Crystal record: V5MoSi2 (P-4m2)

The starting structure is a calculated one from the Open Quantum Materials Database.

How was it computed?
PBEsol: plane-wave DFT (GPAW), gave the structure
PET-OMat-S: machine-learned potential, relaxed for itself
r2SCAN: meta-GGA DFT (VASP), at the PBEsol geometry
mBEEF: meta-GGA DFT (VASP), relaxed for itself

Computing times, on virtual CPUs of a shared Intel Xeon server
Method | k-points | One run
PBEsol (GPAW) | 8×8×8 | 2.8 min on 4 CPUs
r2SCAN (VASP) | 8×8×8 | not given
mBEEF (VASP) | 8×8×8 | not given
RPA@r2SCAN (VASP) | n/a | not given
PET-OMat-S | n/a | under 1 s on 1 CPU
PBEsol+DMFT (w2dynamics) | 10×10×8 | not given
One run is the wall time to compute the 8-atom cell from scratch, at fixed geometry with those k-points, plus any analysis of its bands, orbitals and charges, which differs between methods. The RPA's time for a cell covers about twenty starts of its program, on the primitive cell and several k-meshes, which count as one run. DMFT's k-points and times are for primitive cells, which can have fewer atoms, and one run covers its bands and all the iterations of its loop.

Optical values are for the mean permittivity over polarisations, from direct transitions, broadened by 0.1 eV or more, and lack excitons, local fields and phonons. They have a k-mesh of their own (12×12×12), which can leave them a few per cent off. Free electrons have Gaussian fillings of 0.2 eV here, and an assumed damping of 0.1 eV. In tests on known metals, the reflectance of orange or red light was typically 5 points off, but up to 30 in coloured ones such as copper and gold. In tests on known crystals, the index and extinction at 193 nm were typically 0.1 off, and at times 0.6. mBEEF is a meta-GGA that was fitted to molecules, solids and adsorption together. The density of states is a broadened average over interpolated bands, and can be 20% or more from the value at the Fermi level itself.

Where are the atoms?
Tetragonal, P-4m2 (No. 115), with a = 4.682 Å, c = 4.727 Å
Si 2g (1/2, 0, 0.243)
V 1a (0, 0, 0), 4k (0.251, 1/2, 0.252)
Mo 1d (0, 0, 1/2)

What does the calculation predict?
Formation energy (eV/atom): PBEsol gives −0.515, PET-OMat-S gives −0.469, mBEEF gives −0.450
Volume per atom (Å³): PBEsol gives 12.95, PET-OMat-S gives 13.30, mBEEF gives 12.96
Reflectance at 589 nm (%): PBEsol gives 57.4, r2SCAN gives 59.4, mBEEF gives 59.8
Refractive index at 589 nm: PBEsol gives 3.73, r2SCAN gives 4.17, mBEEF gives 4.17
Extinction coefficient at 193 nm: PBEsol gives 2.18, r2SCAN gives 2.28, mBEEF gives 2.34
Bulk modulus (GPa): PET-OMat-S gives 183
Density of states at E_F (states/eV per atom): PBEsol gives 1.24, r2SCAN gives 1.17, mBEEF gives 1.17

It has no band gap in PBEsol, and the states at the Fermi level are mainly V d. In VASP, PBEsol gives a refractive index at 589 nm of 4.13 and an extinction coefficient at 193 nm of 2.39. Dynamical mean-field theory (PBEsol+DMFT in w2dynamics; U = 3.2 eV and J = 0.53 eV on Mo d; U = 4.9 eV and J = 0.64 eV on V d) describes the paramagnet at 600 K. Such results depend on U and J. The paramagnet is a Fermi liquid. It has a mass enhancement of 1.3 and no large unscreened d moment.

What is known of its stability?
At 0 K, PET-OMat-S finds no imaginary vibration in a supercell of 64 atoms. The RPA's numerical error is about 5 meV per atom in a crystal with a clear gap and 15 in one without, or at times three times that, so it doesn't resolve smaller differences. In RPA@r2SCAN (VASP), at the PBEsol geometry and so with some strain energy, this crystal's formation energy from the elements is −0.443 eV/atom.